Relaxed structures: O

Hydrostatic pressure was applied to O. The atoms and the lattice relaxed at each pressure.

O (C2/m), relaxed in r2SCAN+D3(BJ) (VASP) (doubtful):
{"group": "C2/m", "cell": {"a": 8.231, "b": 5.922, "c": 4.104, "beta": 114.79}, "sites": [["O", "4i", 0.1536, 0, 0.3497], ["O", "4i", 0.2173, 0, 0.6775], ["O", "8j", 0.0318, 0.252, 0.6638]]}

O (C2/m), relaxed in rev-vdW-DF2 (Quantum ESPRESSO):
{"group": "C2/m", "cell": {"a": 8.329, "b": 6.016, "c": 4.179, "beta": 114.99}, "sites": [["O", "4i", 0.1539, 0, 0.3549], ["O", "4i", 0.2165, 0, 0.6758], ["O", "8j", 0.0313, 0.251, 0.6603]]}

O (C2/m), relaxed in PBEsol+D3(BJ) (SIESTA):
{"group": "C2/m", "cell": {"a": 8.155, "b": 5.871, "c": 4.143, "beta": 114.95}, "sites": [["O", "4i", 0.1533, 0, 0.3495], ["O", "4i", 0.2187, 0, 0.6761], ["O", "8j", 0.0326, 0.2528, 0.6632]]}

O (C2/m), at 1.5 GPa, relaxed in r2SCAN+D3(BJ) (VASP):
{"group": "C2/m", "cell": {"a": 8.039, "b": 5.79, "c": 3.999, "beta": 114.76}, "sites": [["O", "4i", 0.1567, 0, 0.3445], ["O", "4i", 0.2223, 0, 0.6807], ["O", "8j", 0.0327, 0.2565, 0.6679]]}

O (C2/m), at 1.5 GPa, relaxed in rev-vdW-DF2 (Quantum ESPRESSO):
{"group": "C2/m", "cell": {"a": 8.095, "b": 5.858, "c": 4.048, "beta": 114.89}, "sites": [["O", "4i", 0.1573, 0, 0.348], ["O", "4i", 0.2224, 0, 0.6788], ["O", "8j", 0.0324, 0.2564, 0.6652]]}

O (C2/m), at 1.5 GPa, relaxed in PBEsol+D3(BJ) (SIESTA):
{"group": "C2/m", "cell": {"a": 7.971, "b": 5.745, "c": 3.998, "beta": 114.53}, "sites": [["O", "4i", 0.1571, 0, 0.3435], ["O", "4i", 0.223, 0, 0.6806], ["O", "8j", 0.0328, 0.2572, 0.6684]]}

O (C2/m), at 3 GPa, relaxed in r2SCAN+D3(BJ) (VASP):
{"group": "C2/m", "cell": {"a": 7.914, "b": 5.705, "c": 3.934, "beta": 114.76}, "sites": [["O", "4i", 0.1585, 0, 0.3406], ["O", "4i", 0.2257, 0, 0.6823], ["O", "8j", 0.0335, 0.2591, 0.6706]]}

O (C2/m), at 3 GPa, relaxed in rev-vdW-DF2 (Quantum ESPRESSO):
{"group": "C2/m", "cell": {"a": 7.957, "b": 5.761, "c": 3.968, "beta": 114.78}, "sites": [["O", "4i", 0.1594, 0, 0.3435], ["O", "4i", 0.2258, 0, 0.6805], ["O", "8j", 0.0331, 0.2595, 0.6683]]}

O (C2/m), at 3 GPa, relaxed in PBEsol+D3(BJ) (SIESTA):
{"group": "C2/m", "cell": {"a": 7.86, "b": 5.663, "c": 3.924, "beta": 114.47}, "sites": [["O", "4i", 0.1588, 0, 0.3392], ["O", "4i", 0.226, 0, 0.6822], ["O", "8j", 0.0335, 0.2598, 0.6713]]}

O (C2/m), at 4.5 GPa, relaxed in r2SCAN+D3(BJ) (VASP):
{"group": "C2/m", "cell": {"a": 7.82, "b": 5.642, "c": 3.885, "beta": 114.74}, "sites": [["O", "4i", 0.1599, 0, 0.3377], ["O", "4i", 0.2282, 0, 0.6834], ["O", "8j", 0.034, 0.2611, 0.6726]]}

O (C2/m), at 4.5 GPa, relaxed in rev-vdW-DF2 (Quantum ESPRESSO):
{"group": "C2/m", "cell": {"a": 7.856, "b": 5.691, "c": 3.913, "beta": 114.77}, "sites": [["O", "4i", 0.1608, 0, 0.3402], ["O", "4i", 0.2285, 0, 0.6818], ["O", "8j", 0.0337, 0.2616, 0.6706]]}

O (C2/m), at 4.5 GPa, relaxed in PBEsol+D3(BJ) (SIESTA):
{"group": "C2/m", "cell": {"a": 7.779, "b": 5.601, "c": 3.871, "beta": 114.37}, "sites": [["O", "4i", 0.1602, 0, 0.3364], ["O", "4i", 0.2281, 0, 0.6836], ["O", "8j", 0.0338, 0.2616, 0.6734]]}

O (C2/m), at 6 GPa, relaxed in rev-vdW-DF2 (Quantum ESPRESSO):
{"group": "C2/m", "cell": {"a": 7.776, "b": 5.632, "c": 3.867, "beta": 114.71}, "sites": [["O", "4i", 0.1619, 0, 0.3374], ["O", "4i", 0.2305, 0, 0.6827], ["O", "8j", 0.0341, 0.2632, 0.6724]]}

O (C2/m), at 6 GPa, relaxed in PBEsol+D3(BJ) (SIESTA):
{"group": "C2/m", "cell": {"a": 7.708, "b": 5.55, "c": 3.833, "beta": 114.43}, "sites": [["O", "4i", 0.1612, 0, 0.3341], ["O", "4i", 0.2301, 0, 0.6846], ["O", "8j", 0.0343, 0.2629, 0.6751]]}
